Crystal record: Gd2EuPd9As6 (C2/m)

The starting structure is that of GdPd3As2 (C2/m), with the Gd on one of its sites replaced by Eu.

VASP relaxed the atoms and the lattice in PBE+U, with PBE PAW potentials (As, Pd, Eu, Gd), a 520 eV cutoff, Gaussian smearing of 0.1 eV, U = 6 eV on Eu f, U = 6 eV on Gd f and 7×7×3 k-points along the computed cell's own vectors. The spins are collinear and spin–orbit coupling is left out, so no moment has an orbital part. An atom's moment is the part within a sphere round it, so the atoms' moments needn't add up to the cell's. In a test, a search of spin orders like the one below ended with antiparallel spins for three in four known antiferromagnets, and with parallel ones for seven in eight ferromagnets.

Computing times, on virtual CPUs of a shared Intel Xeon server
Method | k-points | Work | Runs | Total CPU time
PBE+U (VASP) | 7×7×3 | 1 cell of 18 atoms, relaxed | 8 | 60 h
A total includes any relaxation, mostly from another method's geometry, and further runs for band edges, spin states, other properties or references, whose cells and meshes can differ.

The PBE+U formation energy is against the pure elements, each relaxed by the same method, and has no fitted corrections. In a test on known compounds, such values lay typically 0.05 eV per atom from measured enthalpies, and over 0.18 in one case of ten. It doesn't show whether the crystal is stable against other compounds.

The crystal is monoclinic (C2/m). Its 18-atom cell in extended XYZ format, in Å:
18
Lattice="0 -4.0884 0 -8.4502 2.0442 0.0488 3.1574 0 -9.6992" pbc="T T T"
As -4.436 0 -5.285
As 1.762 -2.044 -7.541
As -2.307 -2.044 -8.382
As -0.857 -2.044 -4.365
As -2.985 0 -1.268
As -7.055 0 -2.11
Pd -0.004 -2.044 -9.329
Pd -5.578 -2.044 -6.425
Pd -2.564 0 -3.762
Pd -5.289 0 -0.322
Pd -3.735 0 -7.678
Pd -1.557 -2.044 -1.972
Pd 0.285 0 -3.225
Pd 1.579 -2.044 -4.85
Pd -2.729 -2.044 -5.889
Eu 0 0 0
Gd -0.367 0 -6.712
Gd -4.926 -2.044 -2.938

Spin moments in μB, in the same order of atoms:
PBE+U: −0.01 0.00 0.00 −0.01 0.00 0.00 −0.01 0.00 0.00 −0.01 0.00 0.00 0.00 0.00 0.00 −6.72 6.90 6.90

Net spin moment of the 18-atom cell: PBE+U gives 7.27 μB
Formation energy: PBE+U gives −0.769 eV/atom
Volume: PBE+U gives 18.58 Å³ per atom

In PBE+U the state given has antiparallel spins that don't cancel, and no gap or one of under 0.1 eV. Its spins started with sizes of 7 μB on Eu and 7 μB on Gd. The crystal was first relaxed from a start with parallel spins, and two other patterns of signs were then tried at that geometry. The lower lay 1 meV per atom of Eu or Gd below the first state, so it was relaxed in its turn and is the one given. The first had parallel spins, with a net moment of 21.26 μB for this cell. So small a difference leaves the true order open. The relaxation kept the symmetry of the atoms and their starting spins. Any distortions of under 0.02 Å were then averaged out.